Crystal record: Ca2SrCl6 (P-62m)

Ca2SrCl6 was modelled from Ba2SrBr6 (P-62m) by replacing Ba by Ca, then replacing Br by Cl.

Structure relaxed by HSE06 in our DFT code. Relaxed separately: r2SCAN (our DFT code) and r2SCAN+SOC (our DFT code).

Computing times, on virtual CPUs of a shared AMD EPYC server
Method | k-points | One run
HSE06 (our DFT code) | 4×4×6 | 66 s on 2 CPUs
r2SCAN (our DFT code) | 4×4×6 | 34 s on 1 CPU
r2SCAN+SOC (our DFT code) | 4×4×6 | 57 s on 1 CPU
Hartree-Fock (VASP) | 2×2×4 | not given
HSE06+BSE (VASP) | 3×3×5 | not given
One run is the wall time to compute the 9-atom cell from scratch, at fixed geometry with those k-points, plus any analysis of its bands, orbitals and charges, which differs between methods. Semilocal runs correct the energies, forces and stresses of Hartree-Fock (VASP) for a coarse k-mesh, and a single run's time leaves them out. The time of a method with +BSE in its name includes its semilocal bands and screening, but not the run whose gap it borrows.

A machine-learned potential finds that this structure, once disturbed, distorts and gains at least 36 meV per atom.

Band gap (eV): HSE06 gives 6.13, r2SCAN gives 5.26, r2SCAN+SOC gives 5.25
Formation energy (eV/atom): HSE06 gives −2.521, r2SCAN gives −2.716, r2SCAN+SOC gives −2.715
Volume per atom (Å³): HSE06 gives 24.06, r2SCAN gives 23.83, r2SCAN+SOC gives 23.83
Harmonic-mean electron mass (m_e): r2SCAN gives 0.746, r2SCAN+SOC gives 0.747
Highest TO phonon at Γ (cm⁻¹): HSE06 gives 241, r2SCAN gives 249

In HSE06 the gap is direct. Hartree-Fock typically makes a semiconductor's gap 5.9 eV too wide. Hartree-Fock in the program VASP disagrees on the band gap, giving 13.14 eV. Excitons were added by the Bethe-Salpeter equation (HSE06+BSE, in VASP), on PBEsol bands moved rigidly to the gap of HSE06. The equation's k-mesh and limited bands can put its refractive index 5% off, or 10% near the absorption edge. HSE06's gap is often 1 to 3 eV too narrow in a wide-gap crystal, and about 1 eV in a thin film, which puts the excitons too low by as much, and an index up to 15% too high. In HSE06+BSE, the mean refractive index at 589 nm is 1.98.

At 0 K, HSE06 finds it unstable, with imaginary vibration at the zone centre (down to 85i cm⁻¹).

data_Ca2SrCl6
_symmetry_space_group_name_H-M 'P-62m'
_symmetry_Int_Tables_number 189
_cell_length_a 7.466
_cell_length_b 7.466
_cell_length_c 4.485
_cell_angle_alpha 90
_cell_angle_beta 90
_cell_angle_gamma 120
loop_
_atom_site_label
_atom_site_fract_x
_atom_site_fract_y
_atom_site_fract_z
Cl1 0 0.2669 0
Cl2 0 0.5924 0.5
Sr1 0 0 0.5
Ca1 0.3333 0.6667 0